Relaxed structures: BaSrS2O6

The amount of Bi in BaSrS2O6 was varied, by putting it in place of one S atom (site 2 of 2) in cells of 40 and 20 atoms. In each cell the atoms and the lattice relaxed.

BaSrS2O6 (Pm), relaxed in LDA (VASP):
{"group": "Pm", "cell": {"a": 4.473, "b": 5.298, "c": 6.328, "beta": 106.07}, "sites": [["Ba", "1b", 0.3431, 0.5, 0.7253], ["O", "1a", 0.2784, 0, 0.886], ["O", "1b", 0.7176, 0.5, 0.1437], ["O", "2c", 0.186, 0.2687, 0.3137], ["O", "2c", 0.8203, 0.2235, 0.671], ["S", "1a", 0.9207, 0, 0.828], ["S", "1b", 0.0699, 0.5, 0.1682], ["Sr", "1a", 0.6577, 0, 0.2792]]}

Bi substituting for S (site 2 of 2) in BaSrS2O6 (Pm), 12.5% Bi, spin-polarized, relaxed in LDA (VASP):
40
Lattice="2.6044 -5.3849 -6.1984 -2.6044 -5.3849 6.1984 -6.3342 0 -6.1061" pbc="T T T"
O -4 -6.54 -10.077
O -1.691 -6.58 -8.171
O -1.671 -4.209 -8.199
Ba -3.946 -8.077 -7.857
Ba -3.872 -2.692 -7.889
S -1.849 -5.385 -7.224
O 1.11 -5.453 -6.846
O -3.331 -5.375 -6.839
O -4.468 -2.692 -5.353
O -4.769 -8.077 -5.276
Bi -6.503 -2.692 -5.18
S -6.298 -8.077 -5.117
S -1.813 -8.077 -5.109
S -1.86 -2.692 -5.134
Sr -4.309 -5.35 -4.407
Sr 0.229 -5.303 -4.39
O -6.565 -9.293 -4.23
O -2.034 -9.302 -4.221
O -6.565 -6.862 -4.23
O -2.034 -6.853 -4.221
O -2.087 -3.924 -4.246
O -2.087 -1.461 -4.246
O -6.604 -4.23 -3.879
O -4.275 -6.56 -2
O 0.118 -6.55 -1.984
O -4.295 -4.19 -1.972
O 0.159 -4.165 -2
Ba -2.153 -2.692 -1.836
Ba -2.07 -8.077 -1.692
S -4.454 -5.385 -1.026
S -0.009 -5.359 -1.044
O -5.935 -5.395 -0.641
O -1.495 -5.317 -0.647
O -2.887 -2.692 0.82
O -2.933 -8.077 0.872
Sr -2.376 -5.467 1.808
Sr -6.913 -5.42 1.792
O -2.445 -6.605 4.199
O -2.487 -4.219 4.215
S -2.613 -5.411 5.154

Bi substituting for S (site 2 of 2) in BaSrS2O6 (Pm), 25% Bi, spin-polarized, relaxed in LDA (VASP) (doubtful):
20
Lattice="-2.5345 0 6.346 4.3973 -5.5014 -0.0266 4.3973 5.5014 -0.0266" pbc="T T T"
O 5.952 -2.751 0.453
O 6.229 2.751 0.825
S 4.493 -2.751 0.945
Bi 4.152 2.751 0.939
O 4.383 -3.97 1.85
O 4.383 -1.531 1.85
Sr 2.039 -0.225 1.78
Sr 6.436 0.225 1.753
O 4.053 1.197 2.235
O 4.053 4.305 2.235
O 2.047 -4.373 4.236
O 2.047 -1.128 4.236
Ba 4.152 -2.751 4.26
O 1.953 1.261 4.436
O 1.953 4.24 4.436
Ba 4.221 2.751 4.513
S 1.849 -0.009 5.279
S 6.246 0.009 5.252
O 0.377 -0.097 5.681
O 4.775 0.097 5.655
